Relaxed structures: ScVO4

Superlattices of ScVO4 and ScPO4 were built with (110) interfaces. Each has n planes of V and then n of P, and n was varied. Each stands free: its atoms and lattice relaxed, so the two kinds of layer share one in-plane lattice. The two pure crystals are given unstrained, in the same structure.

Sc2VPO8 (I-4m2), 1 + 1 superlattice, relaxed in PBEsol (VASP):
{"group": "I-4m2", "cell": {"a": 6.696, "c": 5.93}, "sites": [["O", "8i", 0, 0.1796, 0.665], ["O", "8i", 0, 0.3078, 0.0629], ["P", "2b", 0, 0, 0.5], ["Sc", "2a", 0, 0, 0], ["Sc", "2d", 0, 0.5, 0.75], ["V", "2c", 0, 0.5, 0.25]]}

Sc2VPO8 (I-4m2), 1 + 1 superlattice, relaxed in r2SCAN (VASP):
{"group": "I-4m2", "cell": {"a": 6.71, "c": 5.96}, "sites": [["O", "8i", 0, 0.1785, 0.6625], ["O", "8i", 0, 0.3082, 0.0635], ["P", "2b", 0, 0, 0.5], ["Sc", "2a", 0, 0, 0], ["Sc", "2d", 0, 0.5, 0.75], ["V", "2c", 0, 0.5, 0.25]]}

Sc2VPO8 (P2/c), 2 + 2 superlattice, relaxed in PBEsol (VASP):
{"group": "P2/c", "cell": {"a": 5.548, "b": 9.437, "c": 5.61, "beta": 115.64}, "sites": [["O", "4g", 0.0931, 0.2752, 0.0347], ["O", "4g", 0.2416, 0.0337, 0.6693], ["O", "4g", 0.2765, 0.4722, 0.8259], ["O", "4g", 0.4279, 0.2122, 0.4979], ["P", "2f", 0.5, 0.1229, 0.75], ["Sc", "2e", 0, 0.1186, 0.25], ["Sc", "2f", 0.5, 0.3643, 0.25], ["V", "2e", 0, 0.3726, 0.75]]}

Sc2VPO8 (P2/c), 2 + 2 superlattice, relaxed in r2SCAN (VASP):
{"group": "P2/c", "cell": {"a": 5.566, "b": 9.454, "c": 5.626, "beta": 115.47}, "sites": [["O", "4g", 0.0925, 0.275, 0.0341], ["O", "4g", 0.2446, 0.0341, 0.6711], ["O", "4g", 0.2753, 0.4717, 0.8257], ["O", "4g", 0.4302, 0.2115, 0.5009], ["P", "2f", 0.5, 0.1229, 0.75], ["Sc", "2e", 0, 0.118, 0.25], ["Sc", "2f", 0.5, 0.364, 0.25], ["V", "2e", 0, 0.3722, 0.75]]}

ScPO4 (I41/amd), relaxed in HSE06 (VASP):
{"group": "I4_1/amd", "origin": 2, "cell": {"a": 6.599, "c": 5.783}, "sites": [["O", "16h", 0, 0.0707, 0.707], ["P", "4a", 0, 0.25, 0.875], ["Sc", "4b", 0, 0.25, 0.375]]}
